Relaxed structures: Ge4Si3

One point defect at a time was put into Ge4Si3: Si vacancy (site 1 of 3); Ge-on-Si antisite (site 2 of 3); Ge vacancy (site 5 of 5). The perfect cell has 70 atoms. Its lattice was held, and the atoms relaxed.

A neutral Si vacancy (site 1 of 3) in Ge4Si3 (I-4m2), 70-atom cell, relaxed in r2SCAN:
69
Lattice="7.8782 3.9391 0 3.9391 -7.8782 0 -5.9086 1.9695 -19.4434" pbc="T T T"
Ge 0.002 -3.951 -19.39
Ge -3.941 0.012 -19.39
Ge 0.013 -0.006 -19.398
Ge 3.926 0.006 -19.398
Ge 0 3.939 -19.421
Si -1.988 -3.963 -18.016
Si 1.987 -3.939 -18.014
Si -1.951 0.023 -18.016
Si 1.97 0 -17.977
Si 1.952 3.939 -18.014
Ge -1.97 -1.97 -16.678
Ge 2.011 -1.994 -16.592
Ge 5.855 -1.998 -16.597
Ge -1.916 1.998 -16.597
Ge 1.928 1.994 -16.592
Si 0 -5.909 -15.294
Si -0.01 -1.993 -15.294
Si 3.949 1.993 -15.294
Si 3.933 -2.033 -15.092
Si 0.006 2.033 -15.092
Si 0.006 -3.948 -13.973
Si 0.005 -0.027 -13.962
Si 3.934 0.027 -13.962
Si 3.933 3.948 -13.973
Ge 2.165 -3.933 -12.874
Ge 1.775 3.933 -12.874
Ge -1.968 -0.006 -12.585
Ge 1.97 0 -12.574
Ge 5.907 0.006 -12.585
Ge 2.005 -5.84 -11.26
Ge 5.874 -2.038 -11.26
Ge 2.005 -2.044 -11.248
Ge 1.934 2.044 -11.248
Ge 5.909 1.97 -11.15
Ge 0.029 -1.991 -9.764
Ge 3.939 -1.983 -9.765
Ge 7.878 -1.97 -9.822
Ge 0 1.983 -9.765
Ge 3.91 1.991 -9.764
Ge -0.01 -3.959 -8.333
Ge 3.939 -3.939 -8.308
Ge 0.015 -0.002 -8.335
Ge 3.924 0.002 -8.335
Ge 3.949 3.959 -8.333
Ge 1.963 -3.948 -6.871
Ge 5.916 -3.93 -6.871
Ge 1.97 0 -6.868
Ge 5.899 0.004 -6.88
Ge 5.918 3.936 -6.88
Si 1.972 -5.913 -5.479
Si 1.961 -1.973 -5.479
Si 5.906 -1.965 -5.479
Si 1.978 1.973 -5.479
Si 5.909 1.97 -5.482
Si 3.943 -5.905 -4.144
Si -0.003 -1.966 -4.14
Si 3.935 -1.974 -4.144
Si 7.878 -1.97 -4.143
Si 3.942 1.966 -4.14
Ge 3.939 -3.939 -2.738
Ge 7.873 -3.941 -2.743
Ge -0.001 0.007 -2.743
Ge 3.94 -0.007 -2.743
Ge 7.884 0.002 -2.743
Si 9.841 -3.933 -1.356
Si 1.97 0 -1.352
Si 5.916 -0.006 -1.356
Si 1.972 -3.931 -1.344
Si 5.906 -3.947 -1.344

A neutral Si vacancy (site 1 of 3) in Ge4Si3 (I-4m2), 70-atom cell, relaxed in PBEsol:
69
Lattice="7.8749 3.9375 0 3.9375 -7.8749 0 -5.9062 1.9687 -19.4096" pbc="T T T"
Ge 0 3.937 -19.38
Ge -0.001 -3.954 -19.339
Ge -3.937 0.017 -19.339
Ge 0.02 -0.01 -19.348
Ge 3.918 0.01 -19.348
Si -1.994 -3.972 -17.965
Si 1.988 -3.936 -17.968
Si -1.943 0.035 -17.965
Si 1.949 3.936 -17.968
Si 1.969 0 -17.914
Ge -1.969 -1.969 -16.647
Ge 2.03 -1.999 -16.537
Ge 5.832 -2.007 -16.54
Ge -1.895 2.007 -16.54
Ge 1.908 1.999 -16.537
Si 0 -5.906 -15.267
Si -0.008 -1.99 -15.265
Si 3.946 1.99 -15.265
Si 3.93 -2.111 -14.988
Si 0.007 2.111 -14.988
Si 0.019 -3.945 -13.946
Si 0.005 -0.011 -13.946
Si 3.933 0.011 -13.946
Si 3.918 3.945 -13.946
Ge 2.259 -3.931 -12.962
Ge 1.679 3.931 -12.962
Ge -1.969 -0.002 -12.568
Ge 1.969 0 -12.553
Ge 5.907 0.002 -12.568
Ge 2.013 -5.808 -11.276
Ge 2.013 -2.075 -11.265
Ge 5.862 -2.067 -11.276
Ge 1.925 2.075 -11.265
Ge 5.906 1.969 -11.132
Ge 0.043 -2 -9.764
Ge 3.937 -1.988 -9.765
Ge 7.875 -1.969 -9.84
Ge 0.001 1.988 -9.765
Ge 3.895 2 -9.764
Ge -0.015 -3.966 -8.329
Ge 3.937 -3.937 -8.296
Ge 0.021 -0.004 -8.337
Ge 3.916 0.004 -8.337
Ge 3.953 3.966 -8.329
Ge 1.958 -3.95 -6.86
Ge 5.917 -3.925 -6.86
Ge 1.969 0 -6.858
Ge 5.891 0.005 -6.875
Ge 5.921 3.932 -6.875
Si 1.973 -5.913 -5.468
Si 1.957 -1.974 -5.468
Si 5.902 -1.961 -5.468
Si 1.981 1.974 -5.468
Si 5.906 1.969 -5.472
Si 3.944 -5.901 -4.135
Si -0.005 -1.964 -4.129
Si 3.931 -1.974 -4.135
Si 7.875 -1.969 -4.132
Si 3.942 1.964 -4.129
Ge 3.937 -3.937 -2.726
Ge 7.867 -3.94 -2.731
Ge -0.002 0.01 -2.731
Ge 3.94 -0.01 -2.731
Ge 7.883 0.003 -2.731
Si 1.974 -3.926 -1.328
Si 5.901 -3.949 -1.328
Si 9.834 -3.927 -1.343
Si 1.969 0 -1.34
Si 5.916 -0.01 -1.343

A neutral Ge-on-Si antisite (site 2 of 3) in Ge4Si3 (I-4m2), 70-atom cell, relaxed in r2SCAN:
70
Lattice="7.8782 3.9391 0 3.9391 -7.8782 0 -5.9086 1.9695 -19.4434" pbc="T T T"
Si -1.97 -3.939 -18.065
Si 1.965 -3.935 -18.071
Si -1.973 -0.004 -18.072
Si 1.974 -0.005 -18.071
Si 1.973 3.943 -18.072
Ge -1.964 -1.969 -16.686
Ge 1.97 -1.97 -16.685
Ge 5.904 -1.97 -16.686
Ge -2.001 1.969 -16.708
Ge 2.001 1.97 -16.708
Si -0.008 -5.911 -15.298
Si 0.002 -1.979 -15.297
Si 3.937 -1.96 -15.297
Ge 0 1.97 -15.295
Si 3.947 1.972 -15.298
Si 0 -3.945 -13.972
Si 3.939 -3.909 -13.952
Si 0 -0.03 -13.952
Si 3.939 0.005 -13.972
Si 3.939 3.939 -13.973
Ge 1.966 -3.935 -12.585
Ge -1.974 -0.005 -12.585
Ge 1.973 -0.005 -12.585
Ge 5.909 0 -12.591
Ge 1.974 3.945 -12.585
Ge 1.971 -5.909 -11.153
Ge 1.968 1.97 -11.153
Ge 1.97 -1.97 -11.143
Ge 5.912 -1.966 -11.147
Ge 5.905 1.966 -11.147
Ge -0.002 -1.968 -9.716
Ge 3.941 -1.971 -9.716
Ge 7.881 -1.967 -9.718
Ge 0 1.97 -9.72
Ge 3.936 1.967 -9.718
Ge 0.001 -3.938 -8.286
Ge 3.94 -3.941 -8.286
Ge -0.001 0.002 -8.286
Ge 3.938 -0.001 -8.286
Ge 3.939 3.939 -8.289
Ge 1.971 -3.939 -6.849
Ge 5.91 -3.94 -6.849
Ge 1.968 0 -6.849
Ge 5.909 0 -6.849
Ge 5.908 3.94 -6.849
Si 1.969 -5.908 -5.47
Si 1.97 -1.97 -5.47
Si 5.908 -1.97 -5.47
Si 1.97 1.969 -5.47
Si 5.909 1.97 -5.47
Si 3.939 -5.909 -4.147
Si 0 -1.971 -4.147
Si 3.939 -1.969 -4.147
Si 7.877 -1.97 -4.147
Si 3.94 1.97 -4.147
Ge 3.938 -3.938 -2.762
Ge 7.878 -3.939 -2.76
Ge 0.001 -0.001 -2.762
Ge 3.941 0.001 -2.761
Ge 7.877 -0.001 -2.761
Si 1.968 -3.941 -1.385
Si 5.906 -3.937 -1.384
Si 9.85 -3.942 -1.384
Si 1.971 0.002 -1.385
Si 5.909 0 -1.382
Ge 5.906 -5.905 -0.006
Ge 1.97 -1.97 -0.011
Ge 5.909 -1.969 -0.002
Ge 9.851 -1.973 -0.006
Ge 5.908 1.969 -0.002

A neutral Ge-on-Si antisite (site 2 of 3) in Ge4Si3 (I-4m2), 70-atom cell, relaxed in PBEsol:
70
Lattice="7.8749 3.9375 0 3.9375 -7.8749 0 -5.9062 1.9687 -19.4096" pbc="T T T"
Si -1.969 -3.937 -18.034
Si 1.964 -3.932 -18.041
Si -1.973 -0.005 -18.042
Si 1.974 -0.005 -18.041
Si 1.973 3.942 -18.042
Ge -1.963 -1.969 -16.658
Ge 1.969 -1.969 -16.657
Ge 5.901 -1.969 -16.658
Ge -2.001 1.969 -16.682
Ge 2.001 1.969 -16.682
Si -0.009 -5.909 -15.274
Si 0.003 -1.979 -15.273
Si 3.935 -1.958 -15.273
Ge 0 1.969 -15.271
Si 3.946 1.972 -15.274
Si 0 -3.944 -13.954
Si 3.937 0.006 -13.954
Si 3.937 3.937 -13.955
Si 3.937 -3.905 -13.932
Si 0 -0.032 -13.932
Ge 1.965 -3.932 -12.568
Ge -1.973 -0.006 -12.569
Ge 1.973 -0.005 -12.568
Ge 5.906 0 -12.575
Ge 1.973 3.943 -12.569
Ge 1.97 -5.907 -11.136
Ge 1.969 -1.969 -11.125
Ge 5.91 -1.965 -11.131
Ge 1.967 1.969 -11.136
Ge 5.902 1.965 -11.131
Ge -0.003 -1.967 -9.699
Ge 3.94 -1.971 -9.699
Ge 7.878 -1.966 -9.701
Ge 0 1.969 -9.703
Ge 3.934 1.966 -9.701
Ge 0.001 -3.936 -8.268
Ge 3.939 -3.939 -8.269
Ge -0.001 0.002 -8.269
Ge 3.936 -0.001 -8.268
Ge 3.937 3.937 -8.271
Ge 1.97 -3.937 -6.831
Ge 5.907 -3.939 -6.832
Ge 1.967 0 -6.831
Ge 5.906 0 -6.832
Ge 5.905 3.939 -6.832
Si 1.968 -5.906 -5.454
Si 1.969 -1.969 -5.455
Si 5.906 -1.969 -5.455
Si 1.969 1.968 -5.454
Si 5.907 1.969 -5.455
Si 3.937 -5.906 -4.138
Si 0 -1.97 -4.138
Si 3.937 -1.968 -4.138
Si 7.874 -1.97 -4.138
Si 3.939 1.97 -4.138
Ge 3.936 -3.936 -2.756
Ge 7.875 -3.937 -2.754
Ge 0.002 -0.001 -2.756
Ge 3.939 0.001 -2.756
Ge 7.873 -0.001 -2.756
Si 1.967 -3.94 -1.382
Si 5.904 -3.935 -1.381
Si 9.846 -3.94 -1.381
Si 1.971 0.003 -1.382
Si 5.906 0 -1.379
Ge 5.903 -5.902 -0.007
Ge 1.969 -1.969 -0.012
Ge 5.906 -1.968 -0.002
Ge 9.847 -1.972 -0.007
Ge 5.906 1.968 -0.002

A neutral Ge vacancy (site 5 of 5) in Ge4Si3 (I-4m2), 70-atom cell, relaxed in r2SCAN:
{"group": "I-4", "cell": {"a": 8.808, "c": 38.887}, "sites": [["Ge", "2c", 0, 0.5, 0.25], ["Ge", "4e", 0, 0, 0.4273], ["Ge", "4f", 0, 0.5, 0.5367], ["Ge", "4f", 0, 0.5, 0.6792], ["Ge", "8g", 0.0798, 0.8418, 0.0363], ["Ge", "8g", 0.0924, 0.7921, 0.4636], ["Ge", "8g", 0.0982, 0.2977, 0.0738], ["Ge", "8g", 0.0985, 0.2976, 0.9264], ["Ge", "8g", 0.0996, 0.8012, 0.3209], ["Ge", "8g", 0.0999, 0.8, 0.1787], ["Ge", "8g", 0.1001, 0.8, 0.7501], ["Ge", "8g", 0.123, 0.3071, 0.4993], ["Si", "4e", 0, 0, 0.143], ["Si", "4e", 0, 0, 0.2853], ["Si", "4f", 0, 0.5, 0.1091], ["Si", "8g", 0.0972, 0.299, 0.6435], ["Si", "8g", 0.0987, 0.2996, 0.3569], ["Si", "8g", 0.1001, 0.3, 0.2143], ["Si", "8g", 0.1001, 0.2997, 0.7855], ["Si", "8g", 0.1015, 0.8009, 0.6087], ["Si", "8g", 0.1021, 0.7961, 0.8902]]}

A neutral Ge vacancy (site 5 of 5) in Ge4Si3 (I-4m2), 70-atom cell, relaxed in PBEsol:
{"group": "I-4", "cell": {"a": 8.804, "c": 38.819}, "sites": [["Ge", "2c", 0, 0.5, 0.25], ["Ge", "4e", 0, 0, 0.4274], ["Ge", "4f", 0, 0.5, 0.5367], ["Ge", "4f", 0, 0.5, 0.6791], ["Ge", "8g", 0.0771, 0.8474, 0.0349], ["Ge", "8g", 0.0918, 0.7912, 0.4637], ["Ge", "8g", 0.0964, 0.2966, 0.0734], ["Ge", "8g", 0.099, 0.2956, 0.9268], ["Ge", "8g", 0.0998, 0.7998, 0.1786], ["Ge", "8g", 0.0998, 0.8015, 0.321], ["Ge", "8g", 0.1, 0.8, 0.7501], ["Ge", "8g", 0.1246, 0.3076, 0.4993], ["Si", "4e", 0, 0, 0.1427], ["Si", "4e", 0, 0, 0.2853], ["Si", "4f", 0, 0.5, 0.1088], ["Si", "8g", 0.0968, 0.2992, 0.6433], ["Si", "8g", 0.0982, 0.2997, 0.3571], ["Si", "8g", 0.1002, 0.3, 0.2142], ["Si", "8g", 0.1003, 0.2996, 0.7856], ["Si", "8g", 0.1021, 0.7963, 0.8904], ["Si", "8g", 0.1022, 0.8007, 0.6085]]}
